ZrNbN2 (Pmma)

The starting structure is that of NbN (P6_3/mmc), with 1/2 of the Nb replaced by Zr in one ordered arrangement.

The geometry is from PBEsol (Quantum ESPRESSO, 40 Ry cutoff) under symmetry constraints. Values from the machine-learned potential PET-OMat-S follow a separate relaxation.

Computing times, on virtual CPUs of a shared server
Method | k-points | One run
PBEsol (Quantum ESPRESSO) | 7×12×7 | 96 s on 4 CPUs
r2SCAN (VASP) | 7×12×7 | not given
PET-OMat-S | n/a | under 1 s on 1 CPU
One run is the wall time to compute the 8-atom cell from scratch, at fixed geometry with those k-points, plus any analysis of its bands, orbitals and charges, which differs between methods.

The density of states is a broadened average over interpolated bands, and can be 20% or more from the value at the Fermi level itself.

data_ZrNbN2
_symmetry_space_group_name_H-M 'Pmma'
_symmetry_Int_Tables_number 51
_cell_length_a 5.469
_cell_length_b 3.057
_cell_length_c 5.298
_cell_angle_alpha 90
_cell_angle_beta 90
_cell_angle_gamma 90
loop_
_atom_site_label
_atom_site_fract_x
_atom_site_fract_y
_atom_site_fract_z
N1 0 0 0
N2 0 0.5 0.5
Zr1 0.25 0.5 0.1678
Nb1 0.25 0 0.6672

Method | Formation energy (eV/atom) | Bulk modulus (GPa) | Density of states within 0.4 eV of E_F (states/eV per atom)
PBEsol | −1.598 | n/a | 0.40
PET-OMat-S | −1.395 | 265 | n/a

A sample of this composition has been made, with a cell that fits Fm-3m (Duwez et al., 1950).

At 0 K, PET-OMat-S finds no imaginary vibration in a supercell of 32 atoms.